Relaxed structures: Pb2ZrTiO6

In Pb2ZrTiO6, every Ti atom was replaced by Ru, Sn or Hf. Each began in the structure of Pb2ZrTiO6, and the atoms and the lattice relaxed within its symmetry.

Pb2ZrHfO6 (Fm-3m), held on the lattice of Pb2ZrTiO6, relaxed in PBEsol (VASP):
{"group": "Fm-3m", "cell": {"a": 8.056}, "sites": [["Hf", "4b", 0, 0, 0.5], ["O", "24e", 0, 0, 0.2511], ["Pb", "8c", 0.25, 0.25, 0.25], ["Zr", "4a", 0, 0, 0]]}
